Computed properties of TiRhAl2 (P4mm)

TiRhAl2 was built from TiAgAl2 (P4mm; itself made from Al by substitution) by replacing Ag by Rh.

r2SCAN: meta-GGA DFT (VASP), gave the structure
HSE06: hybrid DFT (VASP), at the r2SCAN geometry
RPA@r2SCAN: random-phase approximation (VASP), at the r2SCAN geometry
PET-OMat-S: machine-learned potential, relaxed for itself

Computing times, on virtual CPUs of a shared AMD EPYC server
Method | k-points | One run
r2SCAN (VASP) | 12×12×5 | not given
r2SCAN (GPAW) | 12×12×5 | 2 min on 4 CPUs
LAK (VASP) | 12×12×5 | not given
OFR2 (VASP) | 12×12×5 | not given
HSE06 (VASP) | 12×12×6 | not given
HSEsol (VASP) | 12×12×6 | not given
RPA@r2SCAN (VASP) | n/a | not given
PET-OMat-S | n/a | under 1 s on 1 CPU
PBEsol+DMFT (w2dynamics) | 20×20×10 | not given
One run is the wall time to compute the 4-atom cell from scratch, at fixed geometry with those k-points, plus any analysis of its bands, orbitals and charges, which differs between methods. HSE06 (VASP) takes its exact exchange from every second k-point along each axis. HSEsol (VASP) takes its exact exchange from every second k-point along each axis. The RPA's time for a cell covers about twenty starts of its program, on the primitive cell and several k-meshes, which count as one run. DMFT's k-points and times are for primitive cells, which can have fewer atoms, and one run covers its bands and all the iterations of its loop.

The cell's proportions changed by 29% as it relaxed. The RPA's numerical error is about 5 meV per atom in a crystal with a clear gap and 15 in one without, or at times three times that, so it doesn't resolve smaller differences. The Fermi velocity is from interpolated bands, which at times puts it 10 to 20% too low. HSE06 tends to make a metal's bands too wide and its moments too large, so a GGA is often nearer to measurement. The density of states is a broadened average over interpolated bands, and can be 20% or more from the value at the Fermi level itself.

Property | Method and value
Formation energy (eV/atom) | r2SCAN gives −0.638, RPA@r2SCAN gives −0.581, PET-OMat-S gives −0.599
Volume per atom (Å³) | r2SCAN gives 14.75, PET-OMat-S gives 15.03
Bulk modulus (GPa) | PET-OMat-S gives 126
Density of states at E_F (states/eV per atom) | r2SCAN gives 0.77, HSE06 gives 0.49
Highest phonon at Γ (cm⁻¹) | r2SCAN gives 349, PET-OMat-S gives 337
Mean Fermi velocity (10⁵ m/s) | r2SCAN gives 2.4, HSE06 gives 3.9

It has no band gap in r2SCAN, and the states at the Fermi level are mainly Ti d and Rh d. It has none in HSE06 or HSEsol either. Dynamical mean-field theory (PBEsol+DMFT in w2dynamics; U = 4.5 eV and J = 0.67 eV on Rh d; U = 3.7 eV and J = 0.57 eV on Ti d) describes the paramagnet at 600 K. Such results depend on U and J. The paramagnet is a Fermi liquid. It has a mass enhancement of 1.2 and no large unscreened d moment.

At 0 K, r2SCAN finds it unstable against strain.

The crystal is tetragonal (P4mm). Its primitive cell in POSCAR format:
TiRhAl2
1.0
3.1228 0 0
0 3.1228 0
0 0 6.051
Al Ti Rh
2 1 1
Direct
0 0 0.0049
0.5 0.5 0.2658
0.5 0.5 0.7444
0 0 0.4849